Relaxed structures: TiNiGeSi

Films of TiNiGeSi with (100) faces were cut to different thicknesses. Each has the bulk's composition, and bare surfaces. Indices refer to the conventional cell of the ordered crystal (Pmn21). The in-plane lattice was held at the bulk's, and all atoms relaxed.

TiNiGeSi (Pmn21), relaxed in PBEsol (GPAW):
{"group": "Pmn2_1", "cell": {"a": 3.814, "b": 5.622, "c": 5.035}, "sites": [["Ge", "2a", 0, 0.3513, 0.1537], ["Ni", "2a", 0, 0.384, 0.6463], ["Si", "2a", 0, 0.785, 0.3444], ["Ti", "2a", 0, 0.9083, 0.8557]]}

The (100) surface of TiNiGeSi (Pmn21), 3.8 Å film, relaxed in PBEsol (GPAW):
8
Lattice="5.6225 0 0 0 5.0355 0 0 0 14.9038" pbc="T T F"
Ge 2.189 0.522 6.125
Ni 2.291 3.148 6.519
Si 4.24 1.952 6.564
Ti 4.928 4.449 6.876
Ti 0.695 1.931 8.028
Si 1.383 4.469 8.34
Ni 3.331 0.63 8.385
Ge 3.433 3.04 8.779

The (100) surface of TiNiGeSi (Pmn21), 5.7 Å film, relaxed in PBEsol (GPAW):
12
Lattice="5.6225 0 0 0 5.0355 0 0 0 16.8077" pbc="T T F"
Ge 1.962 0.622 6.256
Si 4.26 1.861 6.363
Ni 2.205 3.126 6.608
Ti 5.137 4.43 6.731
Ni 3.407 0.71 8.404
Ti 0.516 1.845 8.404
Ge 3.702 3.181 8.404
Si 1.389 4.397 8.404
Ti 5.137 4.43 10.076
Ni 2.205 3.126 10.2
Si 4.26 1.861 10.445
Ge 1.962 0.622 10.551

The (100) surface of TiNiGeSi (Pmn21), 7.6 Å film, relaxed in PBEsol (GPAW):
16
Lattice="5.6225 0 0 0 5.0355 0 0 0 18.7115" pbc="T T F"
Ge 2.02 0.582 6.262
Si 4.24 1.888 6.389
Ni 2.248 3.133 6.607
Ti 5.098 4.458 6.7
Ti 0.47 1.789 8.318
Ni 3.418 0.728 8.406
Ge 3.71 3.284 8.449
Si 1.3 4.281 8.387
Ge 1.913 0.766 10.263
Si 4.322 1.764 10.325
Ni 2.205 3.246 10.306
Ti 5.152 4.306 10.394
Ti 0.524 1.94 12.012
Ni 3.374 0.615 12.105
Si 1.382 4.405 12.323
Ge 3.603 3.099 12.449
